Crystal record: LiInTa2N4 (I-4m2)

LiInTa2N4 was built from LiBiTa2N4 (I-4m2; itself made from MgZrN2 by substitution) by replacing Bi by In.

We optimised the atoms and lattice with plane-wave PBEsol in VASP, keeping the symmetry. For comparison we relaxed it with the machine-learned potential PET-MAD-S 1.6.

Computing times, on virtual CPUs of a shared server
Method | k-points | One run
PBEsol (VASP) | 12×12×12 | 4.3 min on 1 CPU
PET-MAD-S 1.6 | n/a | under 1 s on 1 CPU
One run is the wall time to compute the 8-atom cell from scratch, at fixed geometry with those k-points, plus any analysis of its bands, orbitals and charges, which differs between methods.

The density of states is a broadened average over interpolated bands, and can be 20% or more from the value at the Fermi level itself.

The crystal is tetragonal (I-4m2). Its primitive cell in POSCAR format:
LiInTa2N4
1.0
-2.1756 2.1756 4.4571
2.1756 -2.1756 4.4571
2.1756 2.1756 -4.4571
Li N Ta In
1 4 2 1
Direct
0.25 0.75 0.5
0.5016 0.0016 0.5
0.2454 0.2454 0
0.9984 0.4984 0.5
0.7546 0.7546 0
0.75 0.25 0.5
0 0 0
0.5 0.5 0

Formation energy (eV/atom): PBEsol gives −0.713, PET-MAD-S 1.6 gives −0.785
Volume per atom (Å³): PBEsol gives 10.55, PET-MAD-S 1.6 gives 10.62
Bulk modulus (GPa): PET-MAD-S 1.6 gives 241
Density of states at E_F (states/eV per atom): PBEsol gives 0.28

It has no band gap in PBEsol, and the states at the Fermi level are mainly Ta d and N p.

At 0 K, PET-MAD-S 1.6 finds no imaginary vibration in a supercell of 64 atoms.